Relaxed structures: MoMnCo2

In MoMnCo2, one Mn atom in 8 was replaced by Mg or Zn. All runs used one cell of 32 atoms, in which the atoms and the lattice relaxed.

MoMnCo2 (P4/mmm), spin-polarized, relaxed in PBEsol:
{"group": "P4/mmm", "cell": {"a": 3.554, "c": 3.591}, "sites": [["Co", "2e", 0, 0.5, 0.5], ["Mn", "1c", 0.5, 0.5, 0], ["Mo", "1a", 0, 0, 0]]}

Mg substituting for Mn in MoMnCo2 (P4/mmm), 1 in 8, spin-polarized, relaxed in PBEsol:
{"group": "I4/mmm", "cell": {"a": 10.132, "c": 7.161}, "sites": [["Co", "16k", 0.1243, 0.3757, 0.25], ["Co", "16m", 0.1283, 0.1283, 0.254], ["Mg", "2a", 0, 0, 0], ["Mn", "2b", 0, 0, 0.5], ["Mn", "4c", 0, 0.5, 0], ["Mn", "8h", 0.2487, 0.2487, 0], ["Mo", "8i", 0, 0.2594, 0], ["Mo", "8j", 0, 0.2494, 0.5]]}

Mg substituting for Mn in MoMnCo2 (P4/mmm), 1 in 8, spin-polarized, relaxed in r2SCAN (doubtful):
{"group": "I4/mmm", "cell": {"a": 10.352, "c": 7.536}, "sites": [["Co", "16k", 0.1248, 0.3752, 0.25], ["Co", "16m", 0.1268, 0.1268, 0.2517], ["Mg", "2a", 0, 0, 0], ["Mn", "2b", 0, 0, 0.5], ["Mn", "4c", 0, 0.5, 0], ["Mn", "8h", 0.2496, 0.2496, 0], ["Mo", "8i", 0, 0.2565, 0], ["Mo", "8j", 0, 0.2508, 0.5]]}

Zn substituting for Mn in MoMnCo2 (P4/mmm), 1 in 8, spin-polarized, relaxed in PBEsol:
{"group": "I4/mmm", "cell": {"a": 10.105, "c": 7.15}, "sites": [["Co", "16k", 0.1245, 0.3755, 0.25], ["Co", "16m", 0.1267, 0.1267, 0.2511], ["Mn", "2b", 0, 0, 0.5], ["Mn", "4c", 0, 0.5, 0], ["Mn", "8h", 0.2495, 0.2495, 0.5], ["Mo", "8i", 0, 0.2563, 0], ["Mo", "8j", 0, 0.2498, 0.5], ["Zn", "2a", 0, 0, 0]]}

Zn substituting for Mn in MoMnCo2 (P4/mmm), 1 in 8, spin-polarized, relaxed in r2SCAN (doubtful):
{"group": "I4/mmm", "cell": {"a": 10.313, "c": 7.524}, "sites": [["Co", "16k", 0.125, 0.375, 0.25], ["Co", "16m", 0.1252, 0.1252, 0.2487], ["Mn", "2b", 0, 0, 0.5], ["Mn", "4c", 0, 0.5, 0], ["Mn", "8h", 0.249, 0.249, 0.5], ["Mo", "8i", 0, 0.253, 0], ["Mo", "8j", 0, 0.2505, 0.5], ["Zn", "2a", 0, 0, 0]]}
